Relaxed structures: PtPdSi2

Films of PtPdSi2 with (010) faces were cut to different thicknesses. Each has the bulk's composition, and bare surfaces. Indices refer to the conventional cell of the ordered crystal (Pmn21). The in-plane lattice was held at the bulk's, and all atoms relaxed.

The (010) surface of PtPdSi2 (Pmn21), 5.6 Å film, relaxed in PBEsol (VASP):
8
Lattice="5.9926 0 0 0 3.539 0 0 0 17.7222" pbc="T T F"
Si 0.488 1.769 6.628
Pd 4.191 1.769 7.436
Pt 1.817 0 7.478
Si 5.488 0 8.468
Si 2.492 1.769 9.255
Pt 4.814 1.769 10.244
Pd 1.195 0 10.286
Si 3.484 0 11.095

The (010) surface of PtPdSi2 (Pmn21), 5.6 Å film, relaxed in PBE (CP2K):
8
Lattice="6.0619 0 0 0 3.5728 0 0 0 17.7222" pbc="T T F"
Si 0.505 1.786 6.544
Pd 4.249 1.786 7.397
Pt 1.814 0 7.454
Si 5.556 0 8.47
Si 2.525 1.786 9.253
Pd 1.218 0 10.325
Pt 4.845 1.786 10.268
Si 3.536 0 11.178

The (010) surface of PtPdSi2 (Pmn21), 11.1 Å film, relaxed in PBEsol (VASP):
16
Lattice="5.9926 0 0 0 3.539 0 0 0 23.2752" pbc="T T F"
Si 0.52 1.769 6.628
Pt 1.824 0 7.533
Pd 4.216 1.769 7.452
Si 5.476 0 8.411
Si 2.538 1.769 9.211
Pd 1.11 0 10.273
Pt 4.841 1.769 10.261
Si 3.445 0 11.187
Si 0.449 1.769 12.088
Pt 1.845 0 13.014
Pd 4.106 1.769 13.003
Si 5.535 0 14.064
Si 2.48 1.769 14.864
Pt 4.82 1.769 15.742
Pd 1.22 0 15.823
Si 3.517 0 16.647

The (010) surface of PtPdSi2 (Pmn21), 11.1 Å film, relaxed in PBE (CP2K):
16
Lattice="6.0619 0 0 0 3.5728 0 0 0 23.2752" pbc="T T F"
Si 0.534 1.786 6.52
Pd 4.275 1.786 7.377
Pt 1.826 0 7.459
Si 5.539 0 8.375
Si 2.571 1.786 9.161
Pd 1.13 0 10.244
Pt 4.886 1.786 10.25
Si 3.487 0 11.189
Si 0.456 1.786 12.086
Pt 1.855 0 13.025
Pd 4.161 1.786 13.031
Si 5.602 0 14.114
Si 2.508 1.786 14.9
Pt 4.857 1.786 15.816
Pd 1.244 0 15.898
Si 3.565 0 16.755

The (010) surface of PtPdSi2 (Pmn21), 16.7 Å film, relaxed in PBEsol (VASP):
24
Lattice="5.9926 0 0 0 3.539 0 0 0 28.8283" pbc="T T F"
Si 0.499 1.769 6.603
Pt 1.812 0 7.512
Pd 4.215 1.769 7.462
Si 5.482 0 8.408
Si 2.521 1.769 9.183
Pd 1.109 0 10.285
Pt 4.834 1.769 10.274
Si 3.443 0 11.181
Si 0.49 1.769 12.047
Pd 4.15 1.769 13.014
Pt 1.872 0 13.051
Si 5.53 0 14.018
Si 2.533 1.769 14.81
Pd 1.154 0 15.814
Pt 4.868 1.769 15.778
Si 3.486 0 16.781
Si 0.446 1.769 17.647
Pd 4.105 1.769 18.543
Pt 1.838 0 18.554
Si 5.518 0 19.645
Si 2.486 1.769 20.42
Pt 4.808 1.769 21.316
Pd 1.219 0 21.367
Si 3.495 0 22.226

The (010) surface of PtPdSi2 (Pmn21), 16.7 Å film, relaxed in PBE (CP2K):
24
Lattice="6.0619 0 0 0 3.5728 0 0 0 28.8283" pbc="T T F"
Si 0.514 1.786 6.45
Pd 4.275 1.786 7.346
Pt 1.813 0 7.395
Si 5.546 0 8.334
Si 2.555 1.786 9.092
Pd 1.13 0 10.216
Pt 4.88 1.786 10.222
Si 3.486 0 11.144
Si 0.497 1.786 12.004
Pt 1.88 0 13.017
Pd 4.205 1.786 13.004
Si 5.59 0 14.027
Si 2.559 1.786 14.801
Pd 1.174 0 15.825
Pt 4.911 1.786 15.811
Si 3.527 0 16.824
Si 0.455 1.786 17.684
Pt 1.849 0 18.606
Pd 4.161 1.786 18.612
Si 5.586 0 19.737
Si 2.515 1.786 20.495
Pt 4.844 1.786 21.433
Pd 1.244 0 21.483
Si 3.545 0 22.379
